Relaxed structures: CuClI

Sheets with different numbers of (100) layers were taken from layered CuClI, stacked as in the bulk. Indices refer to the conventional cell of the ordered crystal (C2/m). Each sheet stands free in vacuum, and its atoms and in-plane lattice relaxed.

CuClI (C2/m), relaxed in rev-vdW-DF2 (VASP):
{"group": "C2/m", "cell": {"a": 12.413, "b": 3.494, "c": 7.171, "beta": 92.05}, "sites": [["Cl", "4i", 0.1431, 0, 0.3649], ["Cu", "4i", 0.2496, 0, 0.7252], ["I", "4i", 0.1146, 0.5, 0.8565]]}

A sheet of CuClI (C2/m), 1 layer, relaxed in r2SCAN+D3(BJ) (VASP):
6
Lattice="7.1916 0 0 0 3.43 0 0 0 16.3598" pbc="T T F"
I 6.099 1.715 6.39
Cl 2.534 0 6.924
Cu 5.036 0 8.013
Cu 1.933 1.715 8.347
Cl 4.435 1.715 9.436
I 0.87 0 9.97

A sheet of CuClI (C2/m), 1 layer, relaxed in rev-vdW-DF2 (VASP):
6
Lattice="7.2069 0 0 0 3.4444 0 0 0 16.3598" pbc="T T F"
I 6.123 1.722 6.41
Cl 2.541 0 6.891
Cu 5.081 0 8.063
Cu 1.903 1.722 8.297
Cl 4.443 1.722 9.468
I 0.861 0 9.95

A sheet of CuClI (C2/m), 2 layers, relaxed in r2SCAN+D3(BJ) (VASP):
12
Lattice="7.1707 0 0 0 3.4534 0 0 0 22.5631" pbc="T T F"
I 6.102 1.727 6.373
Cl 2.557 0 6.848
Cu 5.074 0 8.015
Cu 1.939 1.727 8.227
Cl 4.421 1.727 9.405
I 0.889 0 9.852
I 5.838 0 12.711
Cl 2.306 1.727 13.158
Cu 4.788 1.727 14.336
Cu 1.653 0 14.549
Cl 4.17 0 15.715
I 0.625 1.727 16.19

A sheet of CuClI (C2/m), 2 layers, relaxed in rev-vdW-DF2 (VASP):
12
Lattice="7.1851 0 0 0 3.4736 0 0 0 22.5631" pbc="T T F"
I 6.1 1.737 6.434
Cl 2.537 0 6.857
Cu 5.097 0 8.106
Cu 1.887 1.737 8.212
Cl 4.403 1.737 9.476
I 0.853 0 9.871
I 5.888 0 12.692
Cl 2.337 1.737 13.087
Cu 4.853 1.737 14.351
Cu 1.643 0 14.457
Cl 4.203 0 15.706
I 0.64 1.737 16.129
